Relaxed structures: CdZnTe2

Films of CdZnTe2 with (11-20) faces were cut to different thicknesses. Each has the bulk's composition, and bare surfaces. Indices refer to the conventional cell of the ordered crystal (R3m). On the cubic axes of the simpler crystal in which Zn and Cd aren't told apart, (11-20) is of the type {110}. The in-plane lattice was held at the bulk's, and all atoms relaxed.

The (11-20) surface of CdZnTe2 (R3m), 4.5 Å film, relaxed in PBE (GPAW):
8
Lattice="7.8464 0.0006 0 -2.5869 7.3612 0 0 0 15.2593" pbc="T T F"
Te 4.224 2.68 6.165
Te -1.182 6.256 6.386
Cd 3.746 0.16 7.301
Zn 6.34 3.788 7.253
Zn 7.633 0.107 8.007
Cd 2.453 3.841 7.958
Te 0.111 2.575 8.874
Te 2.93 6.36 9.094

The (11-20) surface of CdZnTe2 (R3m), 6.8 Å film, relaxed in PBE (GPAW):
12
Lattice="7.8464 0.0006 0 -2.5869 7.3612 0 0 0 17.5185" pbc="T T F"
Te 4.054 2.834 6.243
Te -1.366 6.361 6.428
Cd 3.711 0.157 6.919
Zn 6.331 3.818 7.063
Te 0.107 2.592 8.759
Cd 2.868 3.513 8.759
Te 2.896 6.369 8.759
Zn -2.382 7.196 8.759
Zn 6.331 3.818 10.455
Cd 3.711 0.157 10.6
Te -1.366 6.361 11.09
Te 4.054 2.834 11.275

The (11-20) surface of CdZnTe2 (R3m), 9.0 Å film, relaxed in PBE (GPAW):
16
Lattice="7.8464 0.0006 0 -2.5869 7.3612 0 0 0 19.7778" pbc="T T F"
Te 4.084 2.81 6.129
Te -1.37 6.373 6.456
Cd 3.677 0.209 7.052
Zn 6.272 3.839 7.132
Cd 2.746 3.587 8.492
Zn -2.47 7.269 8.689
Te 0.046 2.639 8.821
Te 2.837 6.402 8.884
Te 4.13 2.722 10.894
Te -1.248 6.32 10.957
Zn -1.177 3.588 11.088
Cd 1.452 7.267 11.286
Zn 7.565 0.158 12.646
Cd 2.384 3.89 12.726
Te -0.076 2.692 13.322
Te 2.79 6.491 13.648
